Mn2GeBr6 (C2/m)

The starting structure is a calculated one from the Alexandria database (agm005688266).

Our DFT code relaxed the cell in r2SCAN+rVV10, with our DFT code's soft PAW datasets, plane waves to 500 eV, Gaussian smearing of 0.02 eV. That geometry also served for the hybrid HSE06 (VASP). A copy was also relaxed with rVV10 (our DFT code).

Computing times, on virtual CPUs of a shared AMD EPYC server
Method | k-points | One run
r2SCAN+rVV10 (our DFT code) | 6×3×6 | 74 s on 2 CPUs
r2SCAN+rVV10 (VASP) | 6×3×6 | not given
rVV10 (our DFT code) | 6×3×6 | 78 s on 1 CPU
MVS (VASP) | 6×3×6 | not given
r2SCAN (VASP) | 6×3×6 | not given
HISS (our DFT code) | 4×2×4 | 95 s on 2 CPUs
HSE06 (VASP) | 4×2×4 | not given
PBEsol+DMFT (w2dynamics) | 10×4×10 | not given
One run is the wall time to compute the 9-atom cell from scratch, at fixed geometry with those k-points, plus any analysis of its bands, orbitals and charges, which differs between methods. Semilocal runs correct the energies, forces and stresses of HISS (our DFT code) for a coarse k-mesh, and a single run's time leaves them out. DMFT's k-points and times are for primitive cells, which can have fewer atoms, and one run covers its bands and all the iterations of its loop.

The formation energy's elemental references include the Br2 molecule and antiferromagnetic fcc Mn. Bulk Mn2GeBr6 was computed with parallel spins. At its relaxed geometry under rVV10, the lower of two antiparallel starts ends within 15 meV per magnetic atom, so the true order is left open.

The crystal is monoclinic (C2/m). Its primitive cell in JSON:
{"lattice_angstrom": [[0.0, 3.8819, 0.0], [-1.929, 0.0, 7.5173], [8.4065, -1.941, 0.3238]], "species": ["Mn", "Mn", "Ge", "Br", "Br", "Br", "Br", "Br", "Br"], "fractional": [[0.3322, 0.6634, 0.6644], [0.6678, 0.3366, 0.3356], [0.0, 0.0, 0.0], [0.1699, 0.0969, 0.3397], [0.8301, 0.9031, 0.6603], [0.1691, 0.5778, 0.3382], [0.8309, 0.4222, 0.6618], [0.4952, 0.7393, 0.9904], [0.5048, 0.2607, 0.0096]]}

Method | Band gap (eV) | Formation energy (eV/atom) | Spin moment per atom (μB) | Volume per atom (Å³)
r2SCAN+rVV10 | 2.52 | −1.214 | 1.11 | 27.53
HSE06 | 3.62 | n/a | 1.11 | n/a
rVV10 | 1.52 | −0.959 | 1.11 | 28.05

In r2SCAN+rVV10 the valence edge is mainly Br p and Ge s; the conduction edge is mainly Mn d. Dynamical mean-field theory (PBEsol+DMFT in w2dynamics; U = 6.8 eV and J = 0.76 eV on Mn d; a static U of 3 eV on Br p) describes the paramagnet at 600 K. Such results depend on U and J, and a gap is typically 0.6 eV off. The paramagnet is an insulator, whose states are 17% Mn d just below the gap and 0% just above. It has a gap of about 3.3 eV and unscreened d moments of up to 4.9 μB.

At 0 K, rVV10 finds no imaginary vibration at the zone centre.